Crystal record: Zr2Au4Cd3 (C2/m)

This crystal was derived from Zr2Au4Zn3 (C2/m) by replacing Zn by Cd.

Structure relaxed by r2SCAN in our DFT code. Relaxed separately: the hybrid HSE06 (our DFT code), PBEsol (our DFT code) and the machine-learned potential PET-MAD-S 1.6.

Computing times, on virtual CPUs of a shared AMD EPYC server
Method | k-points | One run
r2SCAN (our DFT code) | 8×8×4 | 2.1 min on 1 CPU
r2SCAN (VASP) | 8×8×4 | not given
PBEsol (our DFT code) | 8×8×4 | 77 s on 1 CPU
r2SCAN+SOC (our DFT code) | 8×8×4 | 3.2 min on 4 CPUs
HSE06 (our DFT code) | 8×8×4 | 2 min on 8 CPUs
PET-MAD-S 1.6 | n/a | under 1 s on 1 CPU
One run is the wall time to compute the 9-atom cell from scratch, at fixed geometry with those k-points, plus any analysis of its bands, orbitals and charges, which differs between methods.

To within 0.02 Å, the relaxed crystal has the higher symmetry P-3m1. In a test of crystals so near a higher symmetry, about one in twenty had stopped over 1 meV per atom short of its minimum. HSE06 tends to make a metal's bands too wide and its moments too large, so a GGA is often nearer to measurement. The density of states is a broadened average over interpolated bands, and can be 20% or more from the value at the Fermi level itself.

The crystal is monoclinic, C2/m (No. 12), with a = 8.191 Å, b = 4.731 Å, c = 8.999 Å, β = 90.0°. Its sites are Cd 2a (0, 0, 0), 4i (0.333, 0, 0.570); Zr 4i (0.333, 0, 0.215); Au 4i (0.000, 0, 0.337), 4i (0.667, 0, 0.104).

Property | Method and value
Formation energy (eV/atom) | r2SCAN gives −0.398, HSE06 gives −0.378, PBEsol gives −0.387, PET-MAD-S 1.6 gives −0.394
Volume per atom (Å³) | r2SCAN gives 19.37, HSE06 gives 19.41, PBEsol gives 18.84, PET-MAD-S 1.6 gives 19.45
Bulk modulus (GPa) | PET-MAD-S 1.6 gives 106
Density of states at E_F (states/eV per atom) | r2SCAN gives 0.42, HSE06 gives 0.34, PBEsol gives 0.43

It has no band gap in r2SCAN. It has none in HSE06 either.

At 0 K, PET-MAD-S 1.6 finds a vibration that is very soft or unstable.